Relaxed structures: NaInBr4

In NaInBr4, every Br atom was replaced by Cl or I. Each began in the structure of NaInBr4, and the atoms and the lattice relaxed within its symmetry.

NaInCl4 (P3m1), held on the lattice of NaInBr4, relaxed in PBE+D3(BJ) (VASP):
{"group": "P3m1", "cell": {"a": 4.151, "c": 11.086}, "sites": [["Cl", "1a", 0, 0, 0.5102], ["Cl", "1b", "1/3", "2/3", 0.2722], ["Cl", "1b", "1/3", "2/3", 0.7035], ["Cl", "1c", "2/3", "1/3", 0.0007], ["In", "1c", "2/3", "1/3", 0.3966], ["Na", "1a", 0, 0, 0.8667]]}
